Relaxed structures: B4N3P

Biaxial strain was applied to B4N3P in the (001) plane. Positive strain is tensile. Indices refer to the conventional cell of the ordered crystal (Cm). On the hexagonal axes of the simpler crystal in which N and P aren't told apart, (001) is of the type {10-11}. The atoms and the rest of the lattice relaxed, so that the only stress is the imposed one.

B4N3P (Cm), relaxed in PBE (CP2K):
{"group": "Cm", "cell": {"a": 10.266, "b": 2.723, "c": 4.776, "beta": 117.48}, "sites": [["B", "2a", 0.0175, 0, 0.3468], ["B", "2a", 0.2333, 0, 0.8693], ["B", "2a", 0.2481, 0.5, 0.4428], ["B", "2a", 0.4988, 0, 0.8307], ["N", "2a", 0.057, 0, 0.7235], ["N", "2a", 0.0721, 0.5, 0.2454], ["N", "2a", 0.3104, 0, 0.6486], ["P", "2a", 0.3129, 0.5, 0.1429]]}

B4N3P (Cm), -1.5% biaxial strain in the (001) plane, relaxed in PBEsol (Quantum ESPRESSO):
{"group": "Cm", "cell": {"a": 10.06, "b": 2.664, "c": 4.757, "beta": 116.86}, "sites": [["B", "2a", 0.0186, 0, 0.3472], ["B", "2a", 0.2317, 0, 0.8665], ["B", "2a", 0.2489, 0.5, 0.4459], ["B", "2a", 0.4976, 0, 0.8278], ["N", "2a", 0.0559, 0, 0.7223], ["N", "2a", 0.0729, 0.5, 0.2468], ["N", "2a", 0.3112, 0, 0.6499], ["P", "2a", 0.3131, 0.5, 0.1436]]}

B4N3P (Cm), -1.5% biaxial strain in the (001) plane, relaxed in r2SCAN (VASP):
{"group": "Cm", "cell": {"a": 10.081, "b": 2.673, "c": 4.774, "beta": 116.86}, "sites": [["B", "2a", 0.018, 0, 0.3462], ["B", "2a", 0.2327, 0, 0.869], ["B", "2a", 0.2488, 0.5, 0.4446], ["B", "2a", 0.4973, 0, 0.8256], ["N", "2a", 0.0562, 0, 0.723], ["N", "2a", 0.0731, 0.5, 0.2485], ["N", "2a", 0.3112, 0, 0.6499], ["P", "2a", 0.3128, 0.5, 0.1432]]}

B4N3P (Cm), -1.5% biaxial strain in the (001) plane, relaxed in PBE (CP2K):
{"group": "Cm", "cell": {"a": 10.112, "b": 2.682, "c": 4.786, "beta": 116.85}, "sites": [["B", "2a", 0.0179, 0, 0.3467], ["B", "2a", 0.2329, 0, 0.8691], ["B", "2a", 0.2486, 0.5, 0.4443], ["B", "2a", 0.4977, 0, 0.8271], ["N", "2a", 0.0564, 0, 0.7228], ["N", "2a", 0.0727, 0.5, 0.2473], ["N", "2a", 0.311, 0, 0.6495], ["P", "2a", 0.3128, 0.5, 0.1432]]}

B4N3P (Cm), -0.75% biaxial strain in the (001) plane, relaxed in PBEsol (Quantum ESPRESSO):
{"group": "Cm", "cell": {"a": 10.136, "b": 2.684, "c": 4.752, "beta": 117.19}, "sites": [["B", "2a", 0.0185, 0, 0.3471], ["B", "2a", 0.2319, 0, 0.8667], ["B", "2a", 0.2486, 0.5, 0.4451], ["B", "2a", 0.4981, 0, 0.8294], ["N", "2a", 0.0562, 0, 0.7227], ["N", "2a", 0.0726, 0.5, 0.246], ["N", "2a", 0.3109, 0, 0.6495], ["P", "2a", 0.3131, 0.5, 0.1435]]}

B4N3P (Cm), -0.75% biaxial strain in the (001) plane, relaxed in r2SCAN (VASP):
{"group": "Cm", "cell": {"a": 10.158, "b": 2.694, "c": 4.768, "beta": 117.19}, "sites": [["B", "2a", 0.0178, 0, 0.3463], ["B", "2a", 0.2329, 0, 0.8691], ["B", "2a", 0.2485, 0.5, 0.4437], ["B", "2a", 0.4979, 0, 0.828], ["N", "2a", 0.0565, 0, 0.7233], ["N", "2a", 0.0727, 0.5, 0.2471], ["N", "2a", 0.3109, 0, 0.6494], ["P", "2a", 0.3129, 0.5, 0.143]]}

B4N3P (Cm), -0.75% biaxial strain in the (001) plane, relaxed in PBE (CP2K):
{"group": "Cm", "cell": {"a": 10.189, "b": 2.703, "c": 4.78, "beta": 117.17}, "sites": [["B", "2a", 0.0177, 0, 0.3467], ["B", "2a", 0.2331, 0, 0.8692], ["B", "2a", 0.2484, 0.5, 0.4435], ["B", "2a", 0.4983, 0, 0.829], ["N", "2a", 0.0567, 0, 0.7231], ["N", "2a", 0.0723, 0.5, 0.2462], ["N", "2a", 0.3107, 0, 0.6491], ["P", "2a", 0.3129, 0.5, 0.1431]]}

B4N3P (Cm), +0.75% biaxial strain in the (001) plane, relaxed in PBEsol (Quantum ESPRESSO):
{"group": "Cm", "cell": {"a": 10.236, "b": 2.725, "c": 4.744, "beta": 117.25}, "sites": [["B", "2a", 0.0181, 0, 0.6892], ["B", "2a", 0.2323, 0, 0.5977], ["B", "2a", 0.2481, 0.5, 0.0525], ["B", "2a", 0.4991, 0, 0.1656], ["N", "2a", 0.0568, 0, 0.3899], ["N", "2a", 0.0721, 0.5, 0.8997], ["N", "2a", 0.3103, 0, 0.9721], ["P", "2a", 0.3132, 0.5, 0.4832]]}

B4N3P (Cm), +0.75% biaxial strain in the (001) plane, relaxed in r2SCAN (VASP):
{"group": "Cm", "cell": {"a": 10.264, "b": 2.734, "c": 4.758, "beta": 117.29}, "sites": [["B", "2a", 0.0173, 0, 0.6881], ["B", "2a", 0.2334, 0, 0.5974], ["B", "2a", 0.2479, 0.5, 0.0537], ["B", "2a", 0.4991, 0, 0.1662], ["N", "2a", 0.0571, 0, 0.3901], ["N", "2a", 0.072, 0.5, 0.899], ["N", "2a", 0.3102, 0, 0.9721], ["P", "2a", 0.313, 0.5, 0.4833]]}

B4N3P (Cm), +0.75% biaxial strain in the (001) plane, relaxed in PBE (CP2K):
{"group": "Cm", "cell": {"a": 10.298, "b": 2.743, "c": 4.772, "beta": 117.31}, "sites": [["B", "2a", 0.0173, 0, 0.6877], ["B", "2a", 0.2335, 0, 0.5976], ["B", "2a", 0.2478, 0.5, 0.0536], ["B", "2a", 0.4993, 0, 0.1662], ["N", "2a", 0.0573, 0, 0.3907], ["N", "2a", 0.0718, 0.5, 0.8991], ["N", "2a", 0.3101, 0, 0.9721], ["P", "2a", 0.313, 0.5, 0.4831]]}

B4N3P (Cm), +1.5% biaxial strain in the (001) plane, relaxed in PBEsol (Quantum ESPRESSO):
{"group": "Cm", "cell": {"a": 10.233, "b": 2.745, "c": 4.741, "beta": 116.69}, "sites": [["B", "2a", 0.0005, 0.5, 0.8349], ["B", "2a", 0.2522, 0, 0.9473], ["B", "2a", 0.2674, 0.5, 0.402], ["B", "2a", 0.4821, 0.5, 0.3113], ["N", "2a", 0.19, 0.5, 0.028], ["N", "2a", 0.4281, 0, 0.1002], ["N", "2a", 0.4429, 0.5, 0.6099], ["P", "2a", 0.1868, 0, 0.5165]]}

B4N3P (Cm), +1.5% biaxial strain in the (001) plane, relaxed in r2SCAN (VASP):
{"group": "Cm", "cell": {"a": 10.261, "b": 2.755, "c": 4.754, "beta": 116.74}, "sites": [["B", "2a", 0.0004, 0.5, 0.8346], ["B", "2a", 0.2524, 0, 0.946], ["B", "2a", 0.2663, 0.5, 0.4022], ["B", "2a", 0.4829, 0.5, 0.3125], ["N", "2a", 0.1901, 0.5, 0.028], ["N", "2a", 0.4283, 0, 0.1007], ["N", "2a", 0.4426, 0.5, 0.6095], ["P", "2a", 0.187, 0, 0.5164]]}

B4N3P (Cm), +1.5% biaxial strain in the (001) plane, relaxed in PBE (CP2K):
{"group": "Cm", "cell": {"a": 10.297, "b": 2.764, "c": 4.769, "beta": 116.76}, "sites": [["B", "2a", 0.0171, 0, 0.6871], ["B", "2a", 0.2338, 0, 0.5979], ["B", "2a", 0.2475, 0.5, 0.0538], ["B", "2a", 0.4998, 0, 0.1655], ["N", "2a", 0.0576, 0, 0.391], ["N", "2a", 0.0715, 0.5, 0.8993], ["N", "2a", 0.3097, 0, 0.9719], ["P", "2a", 0.313, 0.5, 0.4834]]}

B4N3P (Cm), +1.5% biaxial strain in the (001) plane, other dimensions held, relaxed in PBEsol (Quantum ESPRESSO):
{"group": "Cm", "cell": {"a": 10.292, "b": 2.745, "c": 4.763, "beta": 117.06}, "sites": [["B", "2a", 0.0005, 0.5, 0.8341], ["B", "2a", 0.2522, 0, 0.9474], ["B", "2a", 0.2673, 0.5, 0.402], ["B", "2a", 0.4821, 0.5, 0.3114], ["N", "2a", 0.1902, 0.5, 0.0282], ["N", "2a", 0.428, 0, 0.1006], ["N", "2a", 0.4429, 0.5, 0.6096], ["P", "2a", 0.1868, 0, 0.5166]]}

B4N3P (Cm), +1.5% biaxial strain in the (001) plane, other dimensions held, relaxed in r2SCAN (VASP):
{"group": "Cm", "cell": {"a": 10.319, "b": 2.755, "c": 4.778, "beta": 117.11}, "sites": [["B", "2a", 0.0005, 0.5, 0.8336], ["B", "2a", 0.2524, 0, 0.9462], ["B", "2a", 0.2662, 0.5, 0.4023], ["B", "2a", 0.4829, 0.5, 0.3125], ["N", "2a", 0.1902, 0.5, 0.0282], ["N", "2a", 0.4281, 0, 0.1012], ["N", "2a", 0.4426, 0.5, 0.6094], ["P", "2a", 0.1871, 0, 0.5166]]}

B4N3P (Cm), +1.5% biaxial strain in the (001) plane, other dimensions held, relaxed in PBE (CP2K):
{"group": "Cm", "cell": {"a": 10.352, "b": 2.764, "c": 4.791, "beta": 117.11}, "sites": [["B", "2a", 0.0171, 0, 0.6871], ["B", "2a", 0.234, 0, 0.5979], ["B", "2a", 0.2475, 0.5, 0.0536], ["B", "2a", 0.4997, 0, 0.1664], ["N", "2a", 0.0576, 0, 0.3912], ["N", "2a", 0.0717, 0.5, 0.8988], ["N", "2a", 0.3096, 0, 0.9717], ["P", "2a", 0.3129, 0.5, 0.4833]]}
